Computed properties of Pb9Cd3Se4S2Te6 (C2/m)

Pb9Cd3Se4S2Te6 was derived from Pb3CdSe2Te2 (R-3m; itself made from Pb3CdSe4 by substitution) by replacing 33.3% of the Se by S in an ordered pattern.

How was it computed?
r2SCAN: meta-GGA DFT (VASP), gave the structure
PBEsol: plane-wave DFT (VASP), relaxed for itself
PET-OMAD-S: machine-learned potential, relaxed for itself

Computing times, on virtual CPUs of a shared Intel Xeon server
Method | k-points | One run
r2SCAN (VASP) | 3×3×2 | not given
r2SCAN (GPAW) | 3×3×2 | 28 min on 8 CPUs
PBEsol (VASP) | 3×3×2 | not given
GLLB-SC (GPAW) | 3×3×2 | 3.9 min on 8 CPUs
HSE06@PBE (GPAW) | 2×2×1 | 2.6 min on 8 CPUs
PET-OMAD-S | n/a | under 1 s on 1 CPU
One run is the wall time to compute the 24-atom cell from scratch, at fixed geometry with those k-points, plus any analysis of its bands, orbitals and charges, which differs between methods.

Spin-orbit coupling is left out of the properties listed below, though the crystal holds Pb and Te. The formation energy's elemental references include the S8 molecule.

Where are the atoms?
data_Pb9Cd3Se4S2Te6
_symmetry_space_group_name_H-M 'C2/m'
_symmetry_Int_Tables_number 12
_cell_length_a 7.617
_cell_length_b 13.194
_cell_length_c 14.511
_cell_angle_alpha 90
_cell_angle_beta 100.07
_cell_angle_gamma 90
loop_
_atom_site_label
_atom_site_fract_x
_atom_site_fract_y
_atom_site_fract_z
S1 0.3716 0 0.6202
Se1 0.1251 0.1678 0.379
Cd1 0 0.1666 0
Cd2 0 0.5 0
Te1 0.371 0.1674 0.1178
Te2 0.8749 0 0.1181
Pb1 0.2587 0 0.2591
Pb2 0.2499 0.3366 0.26
Pb3 0 0.3397 0.5
Pb4 0 0 0.5

What does the calculation predict?
Property | Method and value
Band gap (eV) | r2SCAN gives 0.82, PBEsol gives 0.42
Formation energy (eV/atom) | r2SCAN gives −0.560, PBEsol gives −0.423, PET-OMAD-S gives −0.423
Volume per atom (Å³) | r2SCAN gives 29.91, PBEsol gives 28.76, PET-OMAD-S gives 28.74
Bulk modulus (GPa) | PET-OMAD-S gives 47

In r2SCAN the gap is indirect; the valence edge is mainly Te p, Pb s and Se p. GLLB-SC in the program GPAW disagrees on the band gap, giving 1.13 eV.

What is known of its stability?
At 0 K, PET-OMAD-S finds no imaginary vibration at the zone centre.